Relaxed structures: MgZnGe2O6

In MgZnGe2O6, one Ge atom in 8 (site 1 of 2) was replaced by Ga or Sb. All runs used one cell of 40 atoms, in which the atoms and the lattice relaxed.

Ga substituting for Ge (site 1 of 2) in MgZnGe2O6 (R3), 1 in 8, relaxed in PBEsol (VASP):
{"group": "R3", "cell": {"a": 9.968, "c": 13.789}, "sites": [["Ga", "3a", 0, 0, 0.8488], ["Ge", "3a", 0, 0, 0.1535], ["Ge", "9b", 0.1669, 0.3343, 0.1779], ["Ge", "9b", 0.1674, 0.3349, 0.4865], ["Mg", "3a", 0, 0, 0.3593], ["Mg", "9b", 0.1669, 0.833, 0.6919], ["O", "9b", 0.0075, 0.8215, 0.5786], ["O", "9b", 0.0082, 0.32, 0.5779], ["O", "9b", 0.0155, 0.8573, 0.2456], ["O", "9b", 0.0203, 0.1752, 0.0909], ["O", "9b", 0.0206, 0.6759, 0.0912], ["O", "9b", 0.156, 0.4805, 0.0909], ["O", "9b", 0.1621, 0.0121, 0.7549], ["O", "9b", 0.1758, 0.693, 0.5806], ["Zn", "3a", 0, 0, 0.6407], ["Zn", "9b", 0.1656, 0.8322, 0.9657]]}

Sb substituting for Ge (site 1 of 2) in MgZnGe2O6 (R3), 1 in 8, relaxed in PBEsol (VASP):
{"group": "R3", "cell": {"a": 10.077, "c": 13.894}, "sites": [["Ge", "3a", 0, 0, 0.153], ["Ge", "9b", 0.0018, 0.5003, 0.8441], ["Ge", "9b", 0.0092, 0.5057, 0.1537], ["Mg", "3a", 0, 0, 0.3578], ["Mg", "9b", 0.0016, 0.5019, 0.3603], ["O", "9b", 0.0051, 0.8199, 0.578], ["O", "9b", 0.0088, 0.3177, 0.5776], ["O", "9b", 0.0172, 0.8596, 0.2451], ["O", "9b", 0.0187, 0.1745, 0.0912], ["O", "9b", 0.0216, 0.6763, 0.092], ["O", "9b", 0.1588, 0.4809, 0.0904], ["O", "9b", 0.1645, 0.6913, 0.583], ["O", "9b", 0.1686, 0.0183, 0.7561], ["Sb", "3a", 0, 0, 0.8505], ["Zn", "3a", 0, 0, 0.6257], ["Zn", "9b", 0.1683, 0.3412, 0.9662]]}
